Monoclinic AlB3PNAs2 from first principles

AlB3PNAs2 was modelled from AlB3P2Sb2 (Cmm2; itself made from BP by substitution) by replacing Sb by As, then replacing 50% of the P by N in an ordered pattern.

Our DFT code relaxed the cell in r2SCAN, with our DFT code's soft PAW datasets, plane waves to 500 eV, Gaussian smearing of 0.1 eV. A copy was also relaxed with PBEsol (our DFT code) and the machine-learned potential PET-MAD-S 1.6.

Computing times, on virtual CPUs of a shared AMD EPYC server
Method | k-points | One run
r2SCAN (our DFT code) | 8×8×8 | 85 s on 1 CPU
r2SCAN (VASP) | 8×8×8 | not given
PBEsol (our DFT code) | 8×8×8 | 74 s on 1 CPU
M11-L (VASP) | 8×8×8 | not given
r2SCAN+SOC (our DFT code) | 8×8×8 | 1.9 min on 2 CPUs
HSE06 (our DFT code) | 8×8×8 | 81 s on 6 CPUs
PET-MAD-S 1.6 | n/a | under 1 s on 1 CPU
One run is the wall time to compute the 8-atom cell from scratch, at fixed geometry with those k-points, plus any analysis of its bands, orbitals and charges, which differs between methods.

The formation energy's elemental references include orthorhombic P. The hardness isn't simulated, but is estimated as 0.151 times the shear modulus, by Teter's empirical rule. In tests on known covalent crystals, that was typically within 20% of the measured hardness, and at times 50% off. It leaves out the hardening of real samples by alloying, dopants and other defects. The density of states is a broadened average over interpolated bands, and can be 20% or more from the value at the Fermi level itself.

The crystal is monoclinic (Cm). Its primitive cell in extended XYZ format, in Å:
8
Lattice="3.2773 -3.3298 -0.0274 3.2773 3.3298 0.0274 0 0.0384 4.6891" pbc="T T T"
B 3.277 -3.134 4.509
B 1.761 -1.642 2.478
B 4.794 -1.642 2.478
Al 3.277 -0.21 4.449
N 3.277 -1.791 3.43
P 3.277 1.835 3.52
As 1.579 0.058 1.264
As 4.976 0.058 1.264

Property | r2SCAN | PBEsol | PET-MAD-S 1.6
Formation energy (eV/atom) | −0.004 | 0.029 | 0.001
Volume per atom (Å³) | 12.79 | 12.60 | 12.70
Bulk modulus (GPa) | n/a | 142 | 141
Vickers hardness estimate (GPa) | n/a | 14.1 | 12.8
Density of states within 0.4 eV of E_F (states/eV per atom) | 0.05 | 0.10 | n/a

It has no band gap in r2SCAN. The tight-binding model GFN1-xTB disagrees on the band gap, giving 0.35 eV.

At 0 K, r2SCAN finds no imaginary vibration at the zone centre.